Relaxed structures: ScCu2InO4

One point defect at a time was put into ScCu2InO4: O vacancy (site 2 of 2); In-on-Cu antisite; Sc interstitial. The perfect cell has 32 atoms. Its lattice was held, and the atoms relaxed.

A neutral O vacancy (site 2 of 2) in ScCu2InO4 (P-3m1), 32-atom cell, relaxed in LDA (VASP):
{"group": "P3m1", "cell": {"a": 6.445, "c": 11.338}, "sites": [["Cu", "1a", 0, 0, 0.7262], ["Cu", "1c", "2/3", "1/3", 0.25], ["Cu", "3d", 0.032, 0.516, 0.756], ["Cu", "3d", 0.1501, 0.3003, 0.2453], ["In", "1b", "1/3", "2/3", 0.4873], ["In", "3d", 0.3255, 0.1627, 0.5122], ["O", "1a", 0, 0, 0.8971], ["O", "1c", "2/3", "1/3", 0.0879], ["O", "1c", "2/3", "1/3", 0.4134], ["O", "3d", 0.0064, 0.5032, 0.9137], ["O", "3d", 0.0138, 0.5069, 0.5971], ["O", "3d", 0.1608, 0.3216, 0.4051], ["O", "3d", 0.1622, 0.3245, 0.0866], ["Sc", "1b", "1/3", "2/3", 0.0084], ["Sc", "3d", 0.3319, 0.166, 0.9953]]}

A neutral In-on-Cu antisite in ScCu2InO4 (P-3m1), 32-atom cell, relaxed in LDA (VASP):
32
Lattice="3.2223 -5.5812 0 3.2223 5.5812 0 0 0 11.3376" pbc="T T T"
Sc 4.82 -2.794 0.077
Sc 3.212 0.007 0.125
Sc 6.428 0.007 0.125
O 3.151 -3.694 1.005
O 1.598 -0.991 1.005
O 4.82 -0.928 1.03
O 3.266 1.887 1.005
Cu 2.988 -3.613 2.78
Cu 1.598 -1.102 2.794
Cu 4.82 -0.832 2.788
Cu 3.429 1.968 2.78
O 3.13 -3.631 4.573
O 1.598 -0.933 4.592
O 4.82 -0.838 4.564
O 3.287 1.951 4.573
In 4.82 -2.72 5.547
In 3.21 -5.51 5.602
In 3.208 0.071 5.602
In 1.598 -2.731 5.797
O 1.598 1.049 6.603
O 3.277 -1.792 6.746
O 3.14 3.789 6.746
O 4.82 0.937 6.779
In 1.598 0.108 8.54
Cu 3.444 -1.748 8.575
Cu 4.82 0.744 8.582
Cu 2.974 3.833 8.575
O 3.254 -1.85 10.377
O 4.82 0.879 10.372
O 3.163 3.731 10.377
O 1.598 0.956 10.517
Sc 4.82 2.786 11.258

A neutral Sc interstitial in ScCu2InO4 (P-3m1), 32-atom cell, relaxed in LDA (VASP):
{"group": "P3", "cell": {"a": 6.445, "c": 11.338}, "sites": [["Cu", "1a", 0, 0, 0.2497], ["Cu", "1b", "1/3", "2/3", 0.7612], ["Cu", "3d", 0.3884, 0.1964, 0.7605], ["Cu", "3d", 0.4773, 0.3625, 0.249], ["In", "1c", "2/3", "1/3", 0.4668], ["In", "3d", 0.1603, 0.3306, 0.5134], ["O", "1a", 0, 0, 0.0908], ["O", "1a", 0, 0, 0.4091], ["O", "1b", "1/3", "2/3", 0.6041], ["O", "1b", "1/3", "2/3", 0.9173], ["O", "3d", 0.0415, 0.5263, 0.1045], ["O", "3d", 0.0609, 0.544, 0.3914], ["O", "3d", 0.3508, 0.177, 0.9231], ["O", "3d", 0.36, 0.1832, 0.5963], ["Sc", "1b", "1/3", "2/3", 0.2614], ["Sc", "1c", "2/3", "1/3", 0.0292], ["Sc", "3d", 0.1653, 0.334, 0.0001]]}
